Relaxed structures: Cr

Films of Cr with (001) faces were cut to different thicknesses. Each has the bulk's composition, and bare surfaces. The in-plane lattice was held at the bulk's, and all atoms relaxed.

Cr (Im-3m), relaxed in rev-vdW-DF2 (VASP):
{"group": "Im-3m", "cell": {"a": 2.821}, "sites": [["Cr", "2a", 0, 0, 0]]}

The (001) surface of Cr (Im-3m), 5.6 Å film, relaxed in PBEsol (Quantum ESPRESSO) (doubtful):
4
Lattice="2.8143 0 0 0 2.8143 0 0 0 17.2254" pbc="T T F"
Cr 1.407 1.407 6.657
Cr 0 0 7.822
Cr 1.407 1.407 9.404
Cr 0 0 10.568

The (001) surface of Cr (Im-3m), 5.6 Å film, relaxed in rev-vdW-DF2 (VASP) (doubtful):
4
Lattice="2.821 0 0 0 2.821 0 0 0 17.2254" pbc="T T F"
Cr 1.41 1.41 6.651
Cr 0 0 7.815
Cr 1.41 1.41 9.411
Cr 0 0 10.575

The (001) surface of Cr (Im-3m), 7.0 Å film, relaxed in PBEsol (Quantum ESPRESSO) (doubtful):
5
Lattice="2.8143 0 0 0 2.8143 0 0 0 18.6339" pbc="T T F"
Cr 1.407 1.407 6.625
Cr 0 0 7.881
Cr 1.407 1.407 9.317
Cr 0 0 10.753
Cr 1.407 1.407 12.009

The (001) surface of Cr (Im-3m), 7.0 Å film, relaxed in rev-vdW-DF2 (VASP) (doubtful):
5
Lattice="2.821 0 0 0 2.821 0 0 0 18.6339" pbc="T T F"
Cr 1.41 1.41 6.612
Cr 0 0 7.875
Cr 1.41 1.41 9.317
Cr 0 0 10.759
Cr 1.41 1.41 12.022

The (001) surface of Cr (Im-3m), 8.5 Å film, relaxed in PBEsol (Quantum ESPRESSO) (doubtful):
6
Lattice="2.8143 0 0 0 2.8143 0 0 0 20.0423" pbc="T T F"
Cr 1.407 1.407 6.638
Cr 0 0 7.864
Cr 1.407 1.407 9.358
Cr 0 0 10.684
Cr 1.407 1.407 12.178
Cr 0 0 13.405

The (001) surface of Cr (Im-3m), 8.5 Å film, relaxed in rev-vdW-DF2 (VASP) (doubtful):
6
Lattice="2.821 0 0 0 2.821 0 0 0 20.0423" pbc="T T F"
Cr 1.41 1.41 6.628
Cr 0 0 7.851
Cr 1.41 1.41 9.364
Cr 0 0 10.678
Cr 1.41 1.41 12.191
Cr 0 0 13.414

The (001) surface of Cr (Im-3m), 9.9 Å film, relaxed in PBEsol (Quantum ESPRESSO) (doubtful):
7
Lattice="2.8143 0 0 0 2.8143 0 0 0 21.4508" pbc="T T F"
Cr 1.407 1.407 6.638
Cr 0 0 7.884
Cr 1.407 1.407 9.332
Cr 0 0 10.725
Cr 1.407 1.407 12.119
Cr 0 0 13.567
Cr 1.407 1.407 14.813

The (001) surface of Cr (Im-3m), 9.9 Å film, relaxed in rev-vdW-DF2 (VASP) (doubtful):
7
Lattice="2.821 0 0 0 2.821 0 0 0 21.4508" pbc="T T F"
Cr 1.41 1.41 6.623
Cr 0 0 7.874
Cr 1.41 1.41 9.329
Cr 0 0 10.725
Cr 1.41 1.41 12.122
Cr 0 0 13.577
Cr 1.41 1.41 14.828
